Tetragonal GaAl6As7 from first principles

GaAl6As7 was derived from GaAl6Sb7 (I-4m2; itself made from AlSb by substitution) by replacing Sb by As.

The geometry is from PBEsol (VASP, 450 eV cutoff) under symmetry constraints. Values from the machine-learned potential PET-OMat-S+D3(BJ) follow a separate relaxation.

Computing times, on virtual CPUs of a shared server
Method | k-points | One run
PBEsol (VASP) | 7×7×7 | 4.5 min on 1 CPU
PET-OMat-S+D3(BJ) | n/a | under 1 s on 1 CPU
One run is the wall time to compute the 14-atom cell from scratch, at fixed geometry with those k-points, plus any analysis of its bands, orbitals and charges, which differs between methods.

Property | PBEsol | PET-OMat-S+D3(BJ)
Band gap (eV) | 1.32 | n/a
Formation energy (eV/atom) | −0.416 | −0.392
Volume per atom (Å³) | 22.90 | 22.80
Bulk modulus (GPa) | n/a | 72
Harmonic-mean hole mass (m_e) | 0.21 | n/a

In PBEsol the gap is nearly direct; the valence edge is mainly As p; the conduction edge is mainly Al p and As s. mBJ in the program VASP has no result, as it failed a test of convergence.

At 0 K, PET-OMat-S+D3(BJ) finds no imaginary vibration in a supercell of 56 atoms.

{"space_group": "I-4m2 (No. 119)", "abc_angstrom": [4.018, 4.018, 39.716], "angles": [90, 90, 90], "sites": [["Al", "4e", 0, 0, 0.4287], ["Al", "4e", 0, 0, 0.1428], ["Al", "4e", 0, 0, 0.2857], ["Ga", "2a", 0, 0, 0], ["As", "4f", 0.5, 0, 0.0356], ["As", "4f", 0, 0.5, 0.107], ["As", "4f", 0.5, 0, 0.1785], ["As", "2c", 0, 0.5, 0.25]]}

Al has 4 As at 2.46 Å; Ga has 4 As at 2.46 Å.